Relaxed structures: WTaSe2Te2

In WTaSe2Te2, one Se atom in 8 (next to 3 W) was replaced by Cl, Sb or Bi. All runs used one cell of 24 atoms, in which the atoms and the lattice relaxed.

WTaSe2Te2 (P3m1), relaxed in rev-vdW-DF2 (Quantum ESPRESSO):
{"group": "P3m1", "cell": {"a": 3.495, "c": 13.51}, "sites": [["Se", "1b", "1/3", "2/3", 0.6206], ["Se", "1c", "2/3", "1/3", 0.1267], ["Ta", "1c", "2/3", "1/3", 0.741], ["Te", "1b", "1/3", "2/3", 0.8841], ["Te", "1c", "2/3", "1/3", 0.3827], ["W", "1b", "1/3", "2/3", 0.2449]]}

Cl substituting for Se (next to 3 W) in WTaSe2Te2 (P3m1), 1 in 8, relaxed in rev-vdW-DF2 (Quantum ESPRESSO):
{"group": "P3m1", "cell": {"a": 6.968, "c": 13.332}, "sites": [["Cl", "1a", 0, 0, 0.8672], ["Se", "1c", "2/3", "1/3", 0.3844], ["Se", "3d", 0.167, 0.334, 0.383], ["Se", "3d", 0.5003, 0.0007, 0.8745], ["Ta", "1a", 0, 0, 0.2611], ["Ta", "3d", 0.5011, 0.0022, 0.2607], ["Te", "1a", 0, 0, 0.6133], ["Te", "1c", "2/3", "1/3", 0.1156], ["Te", "3d", 0.0021, 0.5011, 0.6129], ["Te", "3d", 0.1666, 0.3332, 0.1168], ["W", "1c", "2/3", "1/3", 0.7534], ["W", "3d", 0.1675, 0.335, 0.7539]]}

Sb substituting for Se (next to 3 W) in WTaSe2Te2 (P3m1), 1 in 8, relaxed in rev-vdW-DF2 (Quantum ESPRESSO):
{"group": "P3m1", "cell": {"a": 7.044, "c": 13.372}, "sites": [["Sb", "1a", 0, 0, 0.8885], ["Se", "1c", "2/3", "1/3", 0.3833], ["Se", "3d", 0.1686, 0.3372, 0.3764], ["Se", "3d", 0.5, 0, 0.8735], ["Ta", "1a", 0, 0, 0.2594], ["Ta", "3d", 0.5069, 0.0139, 0.2573], ["Te", "1a", 0, 0, 0.6226], ["Te", "1c", "2/3", "1/3", 0.1082], ["Te", "3d", 0.1663, 0.3327, 0.1161], ["Te", "3d", 0.5009, 0.0019, 0.6153], ["W", "1c", "2/3", "1/3", 0.7555], ["W", "3d", 0.1714, 0.3428, 0.7555]]}

Bi substituting for Se (next to 3 W) in WTaSe2Te2 (P3m1), 1 in 8, relaxed in rev-vdW-DF2 (Quantum ESPRESSO):
{"group": "P3m1", "cell": {"a": 7.046, "c": 13.469}, "sites": [["Bi", "1a", 0, 0, 0.8966], ["Se", "1c", "2/3", "1/3", 0.3842], ["Se", "3d", 0.1687, 0.3373, 0.3763], ["Se", "3d", 0.5002, 0.0003, 0.8705], ["Ta", "1a", 0, 0, 0.2602], ["Ta", "3d", 0.5078, 0.0155, 0.2585], ["Te", "1a", 0, 0, 0.6223], ["Te", "1c", "2/3", "1/3", 0.1094], ["Te", "3d", 0.167, 0.334, 0.1186], ["Te", "3d", 0.5008, 0.0015, 0.6142], ["W", "1c", "2/3", "1/3", 0.7534], ["W", "3d", 0.1715, 0.343, 0.7532]]}
